Relaxed structures: SnGeO4

In SnGeO4, a fraction x of the Ge atoms was replaced by Si. Every composition used one cell of 24 atoms with 4 of these sites, and the atoms and the lattice relaxed.

Sn2SiGeO8 (Immm), relaxed in PBE:
{"group": "Immm", "cell": {"a": 6.504, "b": 6.531, "c": 12.087}, "sites": [["Ge", "4j", 0, 0.5, 0.1266], ["O", "4g", 0, 0.3203, 0], ["O", "4h", 0, 0.3081, 0.5], ["O", "8l", 0, 0.2919, 0.239], ["O", "8m", 0.1841, 0, 0.1379], ["O", "8m", 0.1891, 0, 0.3595], ["Si", "4i", 0, 0, 0.2477], ["Sn", "2a", 0, 0, 0], ["Sn", "2c", 0, 0, 0.5], ["Sn", "4j", 0, 0.5, 0.3657]]}
